Relaxed structures: Ge2Si7C3

In Ge2Si7C3, every Si atom was replaced by Sn or Pb. Each began in the structure of Ge2Si7C3, and the atoms and the lattice relaxed within its symmetry.

Ge2Si7C3 (Cm), relaxed in PBEsol (GPAW):
{"group": "Cm", "cell": {"a": 13.246, "b": 3.413, "c": 8.247, "beta": 104.93}, "sites": [["C", "2a", 0.148, 0, 0.1894], ["C", "2a", 0.237, 0.5, 0.9217], ["C", "2a", 0.2945, 0.5, 0.5409], ["Ge", "2a", 0.0761, 0, 0.5797], ["Ge", "2a", 0.2138, 0, 0.4454], ["Si", "2a", 0.0647, 0.5, 0.154], ["Si", "2a", 0.1032, 0.5, 0.7709], ["Si", "2a", 0.2496, 0, 0.0517], ["Si", "2a", 0.3398, 0.5, 0.7864], ["Si", "2a", 0.4035, 0.5, 0.4313], ["Si", "2a", 0.4109, 0, 0.2512], ["Si", "2a", 0.459, 0, 0.8774]]}

Ge2Sn7C3 (Cm), unstable to distortion according to a learned potential, relaxed in PBEsol (GPAW):
{"group": "Cm", "cell": {"a": 19.129, "b": 3.38, "c": 8.646, "beta": 115.12}, "sites": [["C", "2a", 0.224, 0, 0.4398], ["C", "2a", 0.2769, 0, 0.0879], ["C", "2a", 0.3299, 0.5, 0.7887], ["Ge", "2a", 0.2836, 0.5, 0.5334], ["Ge", "2a", 0.4207, 0.5, 0.5538], ["Sn", "2a", 0.0306, 0.5, 0.1784], ["Sn", "2a", 0.0779, 0.5, 0.7443], ["Sn", "2a", 0.1219, 0, 0.4964], ["Sn", "2a", 0.1767, 0, 0.1548], ["Sn", "2a", 0.2532, 0.5, 0.9146], ["Sn", "2a", 0.3964, 0, 0.2719], ["Sn", "2a", 0.4082, 0, 0.8361]]}

Ge2Pb7C3 (Cm), relaxed in PBEsol (GPAW):
{"group": "Cm", "cell": {"a": 20.123, "b": 3.455, "c": 9.026, "beta": 115.36}, "sites": [["C", "2a", 0.1645, 0, 0.2097], ["C", "2a", 0.229, 0.5, 0.9313], ["C", "2a", 0.2634, 0.5, 0.5418], ["Ge", "2a", 0.0903, 0, 0.4869], ["Ge", "2a", 0.2093, 0, 0.4517], ["Pb", "2a", 0.0853, 0.5, 0.1379], ["Pb", "2a", 0.1078, 0.5, 0.7627], ["Pb", "2a", 0.2537, 0, 0.1122], ["Pb", "2a", 0.3178, 0.5, 0.8325], ["Pb", "2a", 0.3604, 0.5, 0.4569], ["Pb", "2a", 0.4528, 0, 0.7941], ["Pb", "2a", 0.4655, 0, 0.2824]]}
